Crystal record: CoRu2Ni2 (I4mm)

This crystal was modelled from CoPd2Ni2 (I4mm; itself made from Ni by substitution) by replacing Pd by Ru.

How was it computed?
The geometry is from PBEsol (our DFT code, 420 eV cutoff) under symmetry constraints. Single-point runs followed with the hybrid HSE06 (our DFT code) and r2SCAN (VASP). Values from the machine-learned potential PET-OMat-S follow a separate relaxation.

Computing times, on virtual CPUs of a shared AMD EPYC server
Method | k-points | One run
PBEsol (our DFT code) | 13×13×13 | 2.3 min on 1 CPU
r2SCAN (VASP) | 13×13×13 | not given
HSE06 (our DFT code) | 11×11×11 | 72 s on 16 CPUs
HSE12 (our DFT code) | 11×11×11 | 1.8 min on 16 CPUs
PET-OMat-S | n/a | under 1 s on 1 CPU
One run is the wall time to compute the 5-atom cell from scratch, at fixed geometry with those k-points, plus any analysis of its bands, orbitals and charges, which differs between methods.

HSE06 tends to make a metal's bands too wide and its moments too large, so a GGA is often nearer to measurement. The density of states is a broadened average over interpolated bands, and can be 20% or more from the value at the Fermi level itself. Bulk CoRu2Ni2 was computed with parallel spins. At its relaxed geometry under PBEsol, one antiparallel start ends within 15 meV per magnetic atom, so the true order is left open.

Where are the atoms?
The crystal is tetragonal, I4mm (No. 107), with a = 2.558 Å, c = 17.734 Å. Its sites are Co 2a (0, 0, 0.3991); Ni 2a (0, 0, 0.6001), 2a (0, 0, 0.8032); Ru 2a (0, 0, 0.9951), 2a (0, 0, 0.2026).

What is known of its stability?
At 0 K, PET-OMat-S finds no imaginary vibration in a supercell of 80 atoms. In PBEsol it is unstable against its elements.

What does the calculation predict?
Formation energy (eV/atom): PBEsol gives 0.149, PET-OMat-S gives 0.154
Spin moment per atom (μB): PBEsol gives 0.24, HSE06 gives 1.40, r2SCAN gives 0.64
Volume per atom (Å³): PBEsol gives 11.60, PET-OMat-S gives 12.01
Bulk modulus (GPa): PET-OMat-S gives 209
Density of states at E_F (states/eV per atom): PBEsol gives 1.47, HSE06 gives 0.38, r2SCAN gives 1.19

It has no band gap in PBEsol, and the states at the Fermi level are mainly Ru d, Ni d and Co d. It has none in HSE06 or HSE12 either. With 17×17×17 k-points in place of 13×13×13, PBEsol gives a spin moment per atom of 0.21 μB.